Relaxed structures: Zn2PF

In Zn2PF, every F atom was replaced by H or Cl. Each began in the structure of Zn2PF, and the atoms and the lattice relaxed within its symmetry.

Zn2PF (P-6m2), unstable to distortion according to a learned potential, relaxed in r2SCAN (VASP):
{"group": "P-6m2", "cell": {"a": 4.059, "c": 4.668}, "sites": [["F", "1b", 0, 0, 0.5], ["P", "1e", "2/3", "1/3", 0], ["Zn", "1a", 0, 0, 0], ["Zn", "1f", "2/3", "1/3", 0.5]]}

Zn2PF (P-6m2), unstable to distortion according to a learned potential, relaxed in PBEsol (Quantum ESPRESSO):
{"group": "P-6m2", "cell": {"a": 4.032, "c": 4.671}, "sites": [["F", "1b", 0, 0, 0.5], ["P", "1e", "2/3", "1/3", 0], ["Zn", "1a", 0, 0, 0], ["Zn", "1f", "2/3", "1/3", 0.5]]}

Zn2PF (P-6m2), unstable to distortion according to a learned potential, relaxed in LDA (GPAW):
{"group": "P-6m2", "cell": {"a": 3.976, "c": 4.617}, "sites": [["F", "1b", 0, 0, 0.5], ["P", "1e", "2/3", "1/3", 0], ["Zn", "1a", 0, 0, 0], ["Zn", "1f", "2/3", "1/3", 0.5]]}

Zn2PH (P-6m2), unstable to distortion according to a learned potential, relaxed in PBEsol (Quantum ESPRESSO):
{"group": "P-6m2", "cell": {"a": 3.956, "c": 4.635}, "sites": [["H", "1b", 0, 0, 0.5], ["P", "1e", "2/3", "1/3", 0], ["Zn", "1a", 0, 0, 0], ["Zn", "1f", "2/3", "1/3", 0.5]]}

Zn2PH (P-6m2), unstable to distortion according to a learned potential, relaxed in LDA (GPAW):
{"group": "P-6m2", "cell": {"a": 3.912, "c": 4.592}, "sites": [["H", "1b", 0, 0, 0.5], ["P", "1e", "2/3", "1/3", 0], ["Zn", "1a", 0, 0, 0], ["Zn", "1f", "2/3", "1/3", 0.5]]}

Zn2PH (P-6m2), unstable to distortion according to a learned potential, relaxed in r2SCAN+D3(BJ) (GPAW):
{"group": "P-6m2", "cell": {"a": 3.96, "c": 4.626}, "sites": [["H", "1b", 0, 0, 0.5], ["P", "1e", "2/3", "1/3", 0], ["Zn", "1a", 0, 0, 0], ["Zn", "1f", "2/3", "1/3", 0.5]]}

Zn2PCl (P-6m2), unstable to distortion according to a learned potential, relaxed in PBEsol (Quantum ESPRESSO):
{"group": "P-6m2", "cell": {"a": 4.198, "c": 5.175}, "sites": [["Cl", "1b", 0, 0, 0.5], ["P", "1e", "2/3", "1/3", 0], ["Zn", "1a", 0, 0, 0], ["Zn", "1f", "2/3", "1/3", 0.5]]}

Zn2PCl (P-6m2), unstable to distortion according to a learned potential, relaxed in LDA (GPAW):
{"group": "P-6m2", "cell": {"a": 4.142, "c": 5.129}, "sites": [["Cl", "1b", 0, 0, 0.5], ["P", "1e", "2/3", "1/3", 0], ["Zn", "1a", 0, 0, 0], ["Zn", "1f", "2/3", "1/3", 0.5]]}

Zn2PCl (P-6m2), unstable to distortion according to a learned potential, relaxed in r2SCAN+D3(BJ) (GPAW):
{"group": "P-6m2", "cell": {"a": 4.197, "c": 5.199}, "sites": [["Cl", "1b", 0, 0, 0.5], ["P", "1e", "2/3", "1/3", 0], ["Zn", "1a", 0, 0, 0], ["Zn", "1f", "2/3", "1/3", 0.5]]}

Zn2PH (P-6m2), held on the lattice of Zn2PF, relaxed in r2SCAN (VASP):
{"group": "P-6m2", "cell": {"a": 4.059, "c": 4.668}, "sites": [["H", "1b", 0, 0, 0.5], ["P", "1e", "2/3", "1/3", 0], ["Zn", "1a", 0, 0, 0], ["Zn", "1f", "2/3", "1/3", 0.5]]}

Zn2PH (P-6m2), held on the lattice of Zn2PF, relaxed in PBEsol (Quantum ESPRESSO):
{"group": "P-6m2", "cell": {"a": 4.031, "c": 4.671}, "sites": [["H", "1b", 0, 0, 0.5], ["P", "1e", "2/3", "1/3", 0], ["Zn", "1a", 0, 0, 0], ["Zn", "1f", "2/3", "1/3", 0.5]]}

Zn2PH (P-6m2), held on the lattice of Zn2PF, relaxed in LDA (GPAW):
{"group": "P-6m2", "cell": {"a": 3.976, "c": 4.617}, "sites": [["H", "1b", 0, 0, 0.5], ["P", "1e", "2/3", "1/3", 0], ["Zn", "1a", 0, 0, 0], ["Zn", "1f", "2/3", "1/3", 0.5]]}

Zn2PH (P-6m2), held on the lattice of Zn2PF, relaxed in r2SCAN+D3(BJ) (GPAW):
{"group": "P-6m2", "cell": {"a": 4.03, "c": 4.651}, "sites": [["H", "1b", 0, 0, 0.5], ["P", "1e", "2/3", "1/3", 0], ["Zn", "1a", 0, 0, 0], ["Zn", "1f", "2/3", "1/3", 0.5]]}
